Relaxed structures: Mg3Rh2PtIn3

In Mg3Rh2PtIn3, every Pt atom was replaced by Cu or Pd. Each began in the structure of Mg3Rh2PtIn3, and the atoms and the lattice relaxed within its symmetry.

Mg3Rh2PtIn3 (P-62m), relaxed in PBEsol (our DFT code):
{"group": "P-62m", "cell": {"a": 7.579, "c": 3.15}, "sites": [["In", "3g", 0, 0.3836, 0.5], ["Mg", "3f", 0, 0.7194, 0], ["Pt", "1b", 0, 0, 0.5], ["Rh", "2c", "1/3", "2/3", 0]]}

Mg3Rh2PtIn3 (P-62m), relaxed in LDA (VASP):
{"group": "P-62m", "cell": {"a": 7.507, "c": 3.123}, "sites": [["In", "3g", 0, 0.3834, 0.5], ["Mg", "3f", 0, 0.7189, 0], ["Pt", "1b", 0, 0, 0.5], ["Rh", "2c", "1/3", "2/3", 0]]}

Mg3Rh2PtIn3 (P-62m), relaxed in mBEEF (VASP):
{"group": "P-62m", "cell": {"a": 7.572, "c": 3.147}, "sites": [["In", "3g", 0, 0.3836, 0.5], ["Mg", "3f", 0, 0.7206, 0], ["Pt", "1b", 0, 0, 0.5], ["Rh", "2c", "1/3", "2/3", 0]]}

Mg3Rh2PtIn3 (P-62m), relaxed in MS2 (GPAW):
{"group": "P-62m", "cell": {"a": 7.612, "c": 3.128}, "sites": [["In", "3g", 0, 0.3819, 0.5], ["Mg", "3f", 0, 0.7181, 0], ["Pt", "1b", 0, 0, 0.5], ["Rh", "2c", "1/3", "2/3", 0]]}

Mg3Rh2PtIn3 (P-62m), relaxed in HSE06 (our DFT code):
{"group": "P-62m", "cell": {"a": 7.587, "c": 3.186}, "sites": [["In", "3g", 0, 0.385, 0.5], ["Mg", "3f", 0, 0.7208, 0], ["Pt", "1b", 0, 0, 0.5], ["Rh", "2c", "1/3", "2/3", 0]]}

Mg3Rh2PtIn3 (P-62m), relaxed in HISS (our DFT code):
{"group": "P-62m", "cell": {"a": 7.572, "c": 3.166}, "sites": [["In", "3g", 0, 0.3844, 0.5], ["Mg", "3f", 0, 0.7199, 0], ["Pt", "1b", 0, 0, 0.5], ["Rh", "2c", "1/3", "2/3", 0]]}

Mg3Rh2CuIn3 (P-62m), relaxed in PBEsol (our DFT code):
{"group": "P-62m", "cell": {"a": 7.525, "c": 3.158}, "sites": [["Cu", "1b", 0, 0, 0.5], ["In", "3g", 0, 0.3816, 0.5], ["Mg", "3f", 0, 0.7209, 0], ["Rh", "2c", "1/3", "2/3", 0]]}

Mg3Rh2CuIn3 (P-62m), relaxed in MS2 (GPAW):
{"group": "P-62m", "cell": {"a": 7.548, "c": 3.149}, "sites": [["Cu", "1b", 0, 0, 0.5], ["In", "3g", 0, 0.3809, 0.5], ["Mg", "3f", 0, 0.7208, 0], ["Rh", "2c", "1/3", "2/3", 0]]}

Mg3Rh2CuIn3 (P-62m), relaxed in HSE06 (our DFT code):
{"group": "P-62m", "cell": {"a": 7.561, "c": 3.185}, "sites": [["Cu", "1b", 0, 0, 0.5], ["In", "3g", 0, 0.3822, 0.5], ["Mg", "3f", 0, 0.7188, 0], ["Rh", "2c", "1/3", "2/3", 0]]}

Mg3Rh2PdIn3 (P-62m), relaxed in LDA (VASP):
{"group": "P-62m", "cell": {"a": 7.507, "c": 3.117}, "sites": [["In", "3g", 0, 0.3826, 0.5], ["Mg", "3f", 0, 0.7187, 0], ["Pd", "1b", 0, 0, 0.5], ["Rh", "2c", "1/3", "2/3", 0]]}

Mg3Rh2PdIn3 (P-62m), relaxed in mBEEF (VASP):
{"group": "P-62m", "cell": {"a": 7.587, "c": 3.143}, "sites": [["In", "3g", 0, 0.3835, 0.5], ["Mg", "3f", 0, 0.7194, 0], ["Pd", "1b", 0, 0, 0.5], ["Rh", "2c", "1/3", "2/3", 0]]}

Mg3Rh2PdIn3 (P-62m), relaxed in MS2 (GPAW):
{"group": "P-62m", "cell": {"a": 7.615, "c": 3.132}, "sites": [["In", "3g", 0, 0.3819, 0.5], ["Mg", "3f", 0, 0.7179, 0], ["Pd", "1b", 0, 0, 0.5], ["Rh", "2c", "1/3", "2/3", 0]]}

Mg3Rh2PdIn3 (P-62m), relaxed in HSE06 (our DFT code):
{"group": "P-62m", "cell": {"a": 7.599, "c": 3.182}, "sites": [["In", "3g", 0, 0.385, 0.5], ["Mg", "3f", 0, 0.7199, 0], ["Pd", "1b", 0, 0, 0.5], ["Rh", "2c", "1/3", "2/3", 0]]}

Mg3Rh2PdIn3 (P-62m), relaxed in HISS (our DFT code):
{"group": "P-62m", "cell": {"a": 7.581, "c": 3.168}, "sites": [["In", "3g", 0, 0.385, 0.5], ["Mg", "3f", 0, 0.7193, 0], ["Pd", "1b", 0, 0, 0.5], ["Rh", "2c", "1/3", "2/3", 0]]}
